Relaxed structures: Ga4Al4P5As3

One point defect at a time was put into Ga4Al4P5As3: As-on-P antisite (site 1 of 5); H interstitial. The perfect cell has 32 atoms. Its lattice was held, and the atoms relaxed.

Ga4Al4P5As3 (Cm), relaxed in r2SCAN:
{"group": "Cm", "cell": {"a": 25.704, "b": 3.92, "c": 6.786, "beta": 95.03}, "sites": [["Al", "2a", 0.0006, 0.5, 0.4991], ["Al", "2a", 0.1216, 0.5, 0.8738], ["Al", "2a", 0.2483, 0.5, 0.256], ["Al", "2a", 0.249, 0, 0.743], ["As", "2a", 0.2171, 0.5, 0.9062], ["As", "2a", 0.3442, 0.5, 0.2831], ["As", "2a", 0.3448, 0, 0.7796], ["Ga", "2a", 0, 0, 0.0017], ["Ga", "2a", 0.124, 0, 0.3746], ["Ga", "2a", 0.3775, 0, 0.1255], ["Ga", "2a", 0.3792, 0.5, 0.6264], ["P", "2a", 0.0926, 0, 0.0322], ["P", "2a", 0.0933, 0.5, 0.5294], ["P", "2a", 0.2171, 0, 0.4052], ["P", "2a", 0.4697, 0, 0.1569], ["P", "2a", 0.4713, 0.5, 0.6572]]}

Ga4Al4P5As3 (Cm), relaxed in PBEsol:
{"group": "Cm", "cell": {"a": 25.662, "b": 3.913, "c": 6.775, "beta": 95.02}, "sites": [["Al", "2a", 0.0006, 0.5, 0.499], ["Al", "2a", 0.1214, 0.5, 0.8736], ["Al", "2a", 0.2484, 0.5, 0.2565], ["Al", "2a", 0.249, 0, 0.7425], ["As", "2a", 0.217, 0.5, 0.9064], ["As", "2a", 0.3443, 0.5, 0.2834], ["As", "2a", 0.3449, 0, 0.7794], ["Ga", "2a", 0.124, 0, 0.3745], ["Ga", "2a", 0.3775, 0, 0.1254], ["Ga", "2a", 0.3795, 0.5, 0.6266], ["Ga", "2a", 0.5, 0.5, 0.0021], ["P", "2a", 0.0925, 0, 0.0326], ["P", "2a", 0.0933, 0.5, 0.5288], ["P", "2a", 0.2169, 0, 0.4049], ["P", "2a", 0.4697, 0, 0.1566], ["P", "2a", 0.4716, 0.5, 0.6578]]}

A neutral As-on-P antisite (site 1 of 5) in Ga4Al4P5As3 (Cm), 32-atom cell, relaxed in r2SCAN:
32
Lattice="-0.5962 -3.9197 6.7598 0.5962 -3.9197 -6.7598 12.8519 1.9598 0.003" pbc="T T T"
Al 6.892 -1.963 -5.02
P 1.127 -3.922 -4.442
Ga 3.476 -3.917 -4.234
P 10.771 -3.918 -3.577
Al 13.13 -3.919 -3.37
P 7.513 -1.96 -2.738
Ga 9.887 -1.961 -2.53
As 4.188 -3.931 -1.919
Al 6.628 -3.925 -1.735
P 0.87 -5.88 -1.06
As 0.88 -1.96 -1.064
Ga 3.224 -5.88 -0.845
Ga 3.297 -1.96 -0.84
P 10.479 -5.872 -0.211
P 10.476 -1.967 -0.212
Ga 12.833 -5.844 0.011
Ga 12.832 -1.996 0.011
As 7.195 -3.92 0.634
As 7.217 0 0.636
Al 9.621 -3.92 0.852
Al 9.649 0 0.855
As 3.857 -5.881 1.491
As 3.871 -1.958 1.507
Al 6.305 -1.957 1.748
P 0.532 -3.918 2.318
Ga 2.884 -3.922 2.526
P 10.16 -3.921 3.172
Al 12.521 -3.92 3.341
P 6.934 -1.959 4.025
Ga 9.302 -1.959 4.231
As 3.595 -3.908 4.843
Al 6.037 -3.914 5.029

A neutral As-on-P antisite (site 1 of 5) in Ga4Al4P5As3 (Cm), 32-atom cell, relaxed in PBEsol:
32
Lattice="-0.595 -3.9135 6.7487 0.595 -3.9135 -6.7487 12.8312 1.9567 0.0034" pbc="T T T"
Al 6.881 -1.96 -5.008
P 1.12 -3.916 -4.438
Ga 3.462 -3.91 -4.229
P 10.752 -3.912 -3.567
Al 13.108 -3.913 -3.363
P 7.506 -1.957 -2.73
Ga 9.872 -1.958 -2.525
As 4.179 -3.926 -1.919
Al 6.618 -3.92 -1.736
P 0.87 -5.87 -1.056
As 0.882 -1.957 -1.061
Ga 3.218 -5.87 -0.842
Ga 3.297 -1.957 -0.837
P 10.464 -5.863 -0.213
P 10.461 -1.964 -0.214
Ga 12.812 -5.834 0.01
Ga 12.811 -1.993 0.009
As 7.183 -3.913 0.632
As 7.207 0 0.634
Al 9.608 -3.914 0.852
Al 9.64 0 0.856
As 3.848 -5.872 1.491
As 3.862 -1.955 1.508
Al 6.295 -1.953 1.75
P 0.526 -3.911 2.31
Ga 2.871 -3.916 2.521
P 10.141 -3.915 3.171
Al 12.499 -3.914 3.334
P 6.931 -1.956 4.021
Ga 9.291 -1.956 4.225
As 3.588 -3.901 4.832
Al 6.029 -3.907 5.017

A neutral H interstitial in Ga4Al4P5As3 (Cm), 32-atom cell, relaxed in r2SCAN:
33
Lattice="-0.5962 -3.9197 6.7598 0.5962 -3.9197 -6.7598 12.8519 1.9598 0.003" pbc="T T T"
P 1.087 -3.885 -4.507
Ga 3.409 -3.788 -4.392
P 10.76 -3.902 -3.605
Al 13.115 -3.892 -3.423
P 7.506 -1.944 -2.772
Ga 9.883 -1.942 -2.564
As 4.196 -4.025 -2.117
Al 6.628 -3.908 -1.785
Ga 3.103 -2.092 -1.2
P 0.848 -5.853 -1.114
P 0.783 -1.946 -1.136
Ga 3.186 -5.87 -0.908
P 10.483 -5.858 -0.237
P 10.469 -1.941 -0.247
Ga 12.825 -1.947 -0.047
H 3.699 -2.519 0.305
As 7.177 -3.882 0.592
As 7.217 0.026 0.627
Al 9.617 -3.899 0.805
Al 9.652 0.023 0.83
As 3.858 -5.761 1.419
Al 6.296 -5.847 1.709
As 3.943 -1.897 1.83
Al 6.381 -1.926 1.788
P 0.521 -3.888 2.278
Ga 2.852 -3.909 2.623
P 10.136 -3.904 3.128
Al 12.483 -3.888 3.314
P 6.956 -1.963 4.053
Ga 9.314 -1.95 4.218
As 3.569 -3.964 4.921
Al 6.032 -3.926 5.026
Ga 12.232 -1.927 6.696

A neutral H interstitial in Ga4Al4P5As3 (Cm), 32-atom cell, relaxed in PBEsol:
33
Lattice="-0.595 -3.9135 6.7487 0.595 -3.9135 -6.7487 12.8312 1.9567 0.0034" pbc="T T T"
P 1.07 -3.874 -4.505
Ga 3.385 -3.749 -4.424
P 10.739 -3.892 -3.592
Al 13.092 -3.883 -3.415
P 7.499 -1.939 -2.768
Ga 9.867 -1.935 -2.557
As 4.191 -4.036 -2.158
Al 6.616 -3.903 -1.793
Ga 3.111 -2.116 -1.168
P 0.845 -5.84 -1.11
P 0.789 -1.943 -1.123
Ga 3.18 -5.856 -0.918
P 10.466 -5.848 -0.239
P 10.454 -1.936 -0.247
Ga 12.804 -1.943 -0.045
H 3.733 -2.605 0.318
As 7.162 -3.869 0.584
As 7.206 0.029 0.623
Al 9.603 -3.891 0.805
Al 9.64 0.025 0.831
As 3.854 -5.718 1.404
Al 6.289 -5.833 1.707
As 3.927 -1.881 1.839
Al 6.367 -1.918 1.788
P 0.514 -3.879 2.274
Ga 2.836 -3.894 2.64
P 10.117 -3.897 3.129
Al 12.463 -3.877 3.316
P 6.951 -1.961 4.048
Ga 9.301 -1.946 4.212
As 3.561 -3.971 4.934
Al 6.021 -3.918 5.012
Ga 12.211 -1.921 6.68
